Relaxed structures: LaTiO3

In LaTiO3, every Ti atom was replaced by Fe or Ga. Each began in the structure of LaTiO3, and the atoms and the lattice relaxed within its symmetry.

LaGaO3 (R-3c), held on the lattice of LaTiO3, relaxed in PBEsol (VASP):
{"group": "R-3c", "cell": {"a": 5.574, "c": 13.37}, "sites": [["Ga", "6b", 0, 0, 0], ["La", "6a", 0, 0, 0.25], ["O", "18e", 0, 0.4316, 0.25]]}
